NbNiCu2 (P4mm)

NbNiCu2 was derived from MoNiCu2 (P4mm) by replacing Mo by Nb.

r2SCAN: meta-GGA DFT (our DFT code), gave the structure
HSE06: hybrid DFT (our DFT code), relaxed for itself
PBEsol: plane-wave DFT (our DFT code), relaxed for itself
MACE-MPA-0: machine-learned potential, relaxed for itself

Computing times, on virtual CPUs of a shared Intel Xeon server
Method | k-points | One run
r2SCAN (our DFT code) | 14×14×5 | 1.9 min on 1 CPU
PBEsol (our DFT code) | 14×14×5 | 67 s on 1 CPU
r2SCAN+rVV10 (our DFT code) | 14×14×5 | 63 s on 1 CPU
r2SCAN-L (VASP) | 14×14×5 | not given
HISS (our DFT code) | 11×11×4 | 2.5 min on 2 CPUs
HSE06 (our DFT code) | 11×11×4 | 3.2 min on 2 CPUs
MACE-MPA-0 | n/a | under 1 s on 1 CPU
One run is the wall time to compute the 4-atom cell from scratch, at fixed geometry with those k-points, plus any analysis of its bands, orbitals and charges, which differs between methods.

The properties listed below are for a state with no moment on Ni. The Fermi velocity is from interpolated bands, which at times puts it 10 to 20% too low. HSE06 tends to make a metal's bands too wide and its moments too large, so a GGA is often nearer to measurement. The density of states is a broadened average over interpolated bands, and can be 20% or more from the value at the Fermi level itself.

data_NbNiCu2
_symmetry_space_group_name_H-M 'P4mm'
_symmetry_Int_Tables_number 99
_cell_length_a 2.753
_cell_length_b 2.753
_cell_length_c 6.761
_cell_angle_alpha 90
_cell_angle_beta 90
_cell_angle_gamma 90
loop_
_atom_site_label
_atom_site_fract_x
_atom_site_fract_y
_atom_site_fract_z
Ni1 0.5 0.5 0.2654
Cu1 0 0 0.4856
Cu2 0.5 0.5 0.7087
Nb1 0 0 0.0013

Property | r2SCAN | HSE06 | PBEsol | MACE-MPA-0
Formation energy (eV/atom) | −0.001 | 0.053 | −0.022 | −0.018
Volume per atom (Å³) | 12.81 | 13.03 | 12.62 | 13.37
Bulk modulus (GPa) | n/a | 158 | 186 | 150
Density of states at E_F (states/eV per atom) | 0.53 | 0.46 | 0.55 | n/a
Shear modulus (GPa) | n/a | 55 | 56 | 49
Debye temperature from elasticity (K) | n/a | 353 | 355 | 337
Highest phonon at Γ (cm⁻¹) | 258 | 257 | 263 | 226
Mean Fermi velocity (10⁵ m/s) | 4.5 | 4.7 | 4.5 | n/a

It has no band gap in r2SCAN, and the states at the Fermi level are mainly Nb d and Ni d. It has none in HISS or HSE06 either.

At 0 K, r2SCAN finds no imaginary vibration at the zone centre.